Relaxed structures: MoPb2

A uniaxial stress strained MoPb2 along [1-100]. Positive strain is tensile. Indices refer to the conventional cell of the ordered crystal (P6422). On the hexagonal axes of the simpler crystal in which Mo and Pb aren't told apart, [1-100] is of the type <11-20>. The atoms and the rest of the lattice relaxed, so that the only stress is the imposed one.

MoPb2 (P6422), relaxed in PBE (VASP):
{"group": "P6_422", "cell": {"a": 5.539, "c": 7.638}, "sites": [["Mo", "3c", 0, 0.5, "1/3"], ["Pb", "6i", 0.1722, 0.3443, 0]]}

MoPb2 (P6422), relaxed in LDA (SIESTA):
{"group": "P6_422", "cell": {"a": 5.424, "c": 7.546}, "sites": [["Mo", "3c", 0, 0.5, "1/3"], ["Pb", "6i", 0.1717, 0.3434, 0]]}

MoPb2 (P6422), -0.75% uniaxial strain along [1-100], relaxed in PBEsol (Quantum ESPRESSO):
{"group": "C222", "cell": {"a": 5.448, "b": 9.34, "c": 7.562}, "sites": [["Mo", "2b", 0, 0.5, 0], ["Mo", "4k", 0.25, 0.25, 0.6667], ["Pb", "4g", 0, 0.1724, 0], ["Pb", "8l", 0.2426, 0.4148, 0.333]]}

MoPb2 (P6422), -0.75% uniaxial strain along [1-100], relaxed in PBE (VASP):
{"group": "C222", "cell": {"a": 5.555, "b": 9.522, "c": 7.651}, "sites": [["Mo", "2b", 0, 0.5, 0], ["Mo", "4k", 0.25, 0.25, 0.6666], ["Pb", "4g", 0, 0.1728, 0], ["Pb", "8l", 0.2421, 0.4146, 0.333]]}

MoPb2 (P6422), -0.75% uniaxial strain along [1-100], relaxed in LDA (SIESTA):
{"group": "C222", "cell": {"a": 5.439, "b": 9.324, "c": 7.56}, "sites": [["Mo", "2b", 0, 0.5, 0], ["Mo", "4k", 0.25, 0.25, 0.6667], ["Pb", "4g", 0, 0.1722, 0], ["Pb", "8l", 0.2428, 0.4148, 0.333]]}

MoPb2 (P6422), -1.5% uniaxial strain along [1-100], relaxed in PBEsol (Quantum ESPRESSO):
{"group": "C222", "cell": {"a": 5.46, "b": 9.269, "c": 7.577}, "sites": [["Mo", "2b", 0, 0.5, 0], ["Mo", "4k", 0.25, 0.25, 0.6666], ["Pb", "4g", 0, 0.1728, 0], ["Pb", "8l", 0.2429, 0.4154, 0.3326]]}

MoPb2 (P6422), -1.5% uniaxial strain along [1-100], relaxed in PBE (VASP):
{"group": "C222", "cell": {"a": 5.567, "b": 9.45, "c": 7.667}, "sites": [["Mo", "2b", 0, 0.5, 0], ["Mo", "4k", 0.25, 0.25, 0.6665], ["Pb", "4g", 0, 0.1733, 0], ["Pb", "8l", 0.2425, 0.4153, 0.3326]]}

MoPb2 (P6422), -1.5% uniaxial strain along [1-100], relaxed in LDA (SIESTA):
{"group": "C222", "cell": {"a": 5.451, "b": 9.254, "c": 7.575}, "sites": [["Mo", "2b", 0, 0.5, 0], ["Mo", "4k", 0.25, 0.25, 0.6667], ["Pb", "4g", 0, 0.1726, 0], ["Pb", "8l", 0.2431, 0.4154, 0.3326]]}

MoPb2 (P6422), -2.25% uniaxial strain along [1-100], relaxed in PBEsol (Quantum ESPRESSO):
{"group": "C222", "cell": {"a": 5.471, "b": 9.199, "c": 7.593}, "sites": [["Mo", "2b", 0, 0.5, 0], ["Mo", "4k", 0.25, 0.25, 0.6666], ["Pb", "4g", 0, 0.1731, 0], ["Pb", "8l", 0.2432, 0.416, 0.3323]]}

MoPb2 (P6422), -2.25% uniaxial strain along [1-100], relaxed in PBE (VASP):
{"group": "C222", "cell": {"a": 5.579, "b": 9.378, "c": 7.684}, "sites": [["Mo", "2b", 0, 0.5, 0], ["Mo", "4k", 0.25, 0.25, 0.6664], ["Pb", "4g", 0, 0.1737, 0], ["Pb", "8l", 0.2428, 0.416, 0.3323]]}

MoPb2 (P6422), -2.25% uniaxial strain along [1-100], relaxed in LDA (SIESTA):
{"group": "C222", "cell": {"a": 5.462, "b": 9.184, "c": 7.591}, "sites": [["Mo", "2b", 0, 0.5, 0], ["Mo", "4k", 0.25, 0.25, 0.6668], ["Pb", "4g", 0, 0.173, 0], ["Pb", "8l", 0.2434, 0.416, 0.3323]]}

MoPb2 (P6422), -2.25% uniaxial strain along [1-100], other dimensions held, relaxed in PBEsol (Quantum ESPRESSO):
{"group": "C222", "cell": {"a": 5.433, "b": 9.199, "c": 7.548}, "sites": [["Mo", "2b", 0, 0.5, 0], ["Mo", "4k", 0.25, 0.25, 0.6667], ["Pb", "4g", 0, 0.1726, 0], ["Pb", "8l", 0.2433, 0.4156, 0.3326]]}

MoPb2 (P6422), -2.25% uniaxial strain along [1-100], other dimensions held, relaxed in PBE (VASP):
{"group": "C222", "cell": {"a": 5.539, "b": 9.378, "c": 7.638}, "sites": [["Mo", "2b", 0, 0.5, 0], ["Mo", "4k", 0.25, 0.25, 0.6666], ["Pb", "4g", 0, 0.1732, 0], ["Pb", "8l", 0.2428, 0.4156, 0.3326]]}

MoPb2 (P6422), -2.25% uniaxial strain along [1-100], other dimensions held, relaxed in LDA (SIESTA):
{"group": "C222", "cell": {"a": 5.424, "b": 9.184, "c": 7.546}, "sites": [["Mo", "2b", 0, 0.5, 0], ["Mo", "4k", 0.25, 0.25, 0.6668], ["Pb", "4g", 0, 0.1725, 0], ["Pb", "8l", 0.2434, 0.4156, 0.3326]]}
